Relaxed structures: TlInS2

The crystal structure of TlInS2 was changed from R-3m to I4/mcm or P63/mmc. The composition was held, and the atoms and the lattice relaxed within each structure's symmetry.

TlInS2 (R-3m), relaxed in LDA (SIESTA):
{"group": "R-3m", "cell": {"a": 3.835, "c": 21.708}, "sites": [["In", "3b", 0, 0, 0.5], ["S", "6c", 0, 0, 0.2329], ["Tl", "3a", 0, 0, 0]]}

TlInS2 (I4/mcm), relaxed in PBEsol (VASP):
{"group": "I4/mcm", "cell": {"a": 7.732, "c": 6.627}, "sites": [["In", "4b", 0, 0.5, 0.25], ["S", "8h", 0.1704, 0.3296, 0.5], ["Tl", "4a", 0, 0, 0.25]]}

TlInS2 (P63/mmc), relaxed in PBEsol (VASP):
{"group": "P6_3/mmc", "cell": {"a": 3.833, "c": 14.673}, "sites": [["In", "2a", 0, 0, 0], ["S", "4f", "1/3", "2/3", 0.5982], ["Tl", "2c", "1/3", "2/3", 0.25]]}

TlInS2 (P63/mmc), relaxed in LDA (SIESTA):
{"group": "P6_3/mmc", "cell": {"a": 3.821, "c": 14.512}, "sites": [["In", "2a", 0, 0, 0], ["S", "4f", "1/3", "2/3", 0.5994], ["Tl", "2c", "1/3", "2/3", 0.25]]}
